Relaxed structures: WP4

In WP4, one P atom in 24 (next to 2 P and 2 W) was replaced by As or Te. All runs used one cell of 30 atoms, in which the atoms and the lattice relaxed.

As substituting for P (next to 2 P and 2 W) in WP4 (C2/c), 1 in 24, relaxed in r2SCAN:
30
Lattice="-0.5736 -5.5874 -5.5036 -0.5603 5.5798 -5.4972 7.4504 0.0057 -5.5063" pbc="T T T"
W 5.78 -0.671 -15.144
P 6.282 -1.067 -12.778
P 6.357 2.482 -12.718
W 4.727 0.676 -12.379
P 5.781 -3.108 -12.043
P 3.106 -1.04 -12.004
P 5.3 -2.482 -9.972
P -0.031 1.037 -9.994
P 5.316 1.044 -10.001
P 2.626 3.096 -9.964
W 3.69 -0.667 -9.629
P 4.725 -4.53 -9.265
P 2.079 -2.497 -9.293
P 2.061 1.047 -9.26
P 4.748 3.097 -9.296
P 4.265 -1.031 -7.251
P 1.597 -3.159 -7.242
P 4.244 2.5 -7.223
P 1.595 4.533 -7.224
W 2.668 0.709 -6.89
P 3.693 -3.084 -6.538
As 0.976 -1.041 -6.517
P 6.349 -1.047 -6.516
P 1.03 2.487 -6.527
P 3.217 1.047 -4.5
P 0.524 3.09 -4.46
W 1.593 -0.664 -4.078
P -0.028 -2.489 -3.779
P -0.047 1.042 -3.747
W 0.525 0.66 -1.374

As substituting for P (next to 2 P and 2 W) in WP4 (C2/c), 1 in 24, relaxed in PBEsol:
30
Lattice="-0.5923 -5.5703 -5.4479 -0.579 5.5612 -5.44 7.3993 0.0049 -5.4192" pbc="T T T"
W 5.697 -0.654 -14.961
P 6.203 -1.091 -12.624
P 6.278 2.446 -12.553
W 4.661 0.657 -12.228
P 5.716 -3.13 -11.897
P 3.048 -1.059 -11.858
P -0.07 1.054 -9.892
P 5.259 1.06 -9.879
P 5.237 -2.447 -9.841
P 2.572 3.11 -9.842
W 3.638 -0.649 -9.512
P 2.04 -2.463 -9.193
P 4.698 3.112 -9.185
P 4.671 -4.494 -9.143
P 2.015 1.062 -9.148
P 1.561 -3.181 -7.157
P 4.22 -1.049 -7.162
P 4.195 2.466 -7.125
P 1.563 4.497 -7.144
W 2.629 0.688 -6.805
P 3.659 -3.101 -6.458
P 1.006 2.452 -6.457
As 0.945 -1.062 -6.442
P 6.297 -1.066 -6.418
P 3.189 1.065 -4.446
P 0.499 3.108 -4.404
W 1.573 -0.644 -4.03
P -0.035 -2.454 -3.744
P -0.061 1.06 -3.702
W 0.518 0.641 -1.357

Te substituting for P (next to 2 P and 2 W) in WP4 (C2/c), 1 in 24, relaxed in r2SCAN:
30
Lattice="-0.5483 -5.498 -5.4973 -0.4989 5.6973 -5.7063 7.5242 0.1341 -5.6743" pbc="T T T"
W 5.909 -0.388 -15.44
P 6.322 -0.81 -13.087
P 6.5 2.746 -13.055
W 4.839 0.965 -12.71
P 5.899 -2.847 -12.254
P 3.223 -0.759 -12.209
P 5.406 1.234 -10.274
P 5.38 -2.316 -10.153
P 0.043 1.208 -10.219
P 2.716 3.292 -10.225
W 3.809 -0.488 -9.823
P 4.853 3.309 -9.584
P 2.162 -2.392 -9.454
P 2.155 1.233 -9.539
P 4.751 -4.377 -9.422
P 4.356 2.721 -7.49
P 1.714 -3.093 -7.385
P 4.379 -0.836 -7.443
P 1.68 4.696 -7.379
W 2.845 0.982 -7.276
P 6.445 -0.886 -6.658
P 1.12 2.652 -6.706
P 3.769 -2.888 -6.631
Te 1.093 -0.787 -6.55
P 3.189 1.031 -4.728
P 0.577 3.132 -4.6
W 1.552 -0.681 -3.917
P -0.041 1.094 -3.791
P -0.019 -2.456 -3.743
W 0.528 0.711 -1.423

Te substituting for P (next to 2 P and 2 W) in WP4 (C2/c), 1 in 24, relaxed in PBEsol:
30
Lattice="-0.6088 -5.5626 -5.4783 -0.5692 5.5946 -5.5153 7.4538 0.0439 -5.4731" pbc="T T T"
W 5.728 -0.591 -15.115
P 6.077 -1.075 -12.799
P 6.337 2.512 -12.671
W 4.683 0.742 -12.348
P 5.732 -3.099 -11.983
P 3.069 -0.984 -11.948
P -0.07 1.092 -9.995
P 5.304 1.108 -9.984
P 5.275 -2.405 -9.919
P 2.6 3.168 -9.94
W 3.679 -0.606 -9.598
P 2.072 -2.445 -9.291
P 2.043 1.115 -9.27
P 4.744 3.171 -9.302
P 4.687 -4.453 -9.217
P 1.638 -3.272 -7.273
P 4.274 -0.984 -7.247
P 4.234 2.549 -7.231
P 1.587 4.541 -7.186
W 2.699 0.791 -6.948
P 3.699 -3.03 -6.497
Te 0.916 -1.015 -6.496
P 6.351 -1.023 -6.475
P 1.033 2.502 -6.52
P 3.216 1.07 -4.523
P 0.517 3.121 -4.452
W 1.588 -0.642 -3.96
P -0.037 -2.46 -3.723
P -0.058 1.081 -3.713
W 0.523 0.655 -1.375
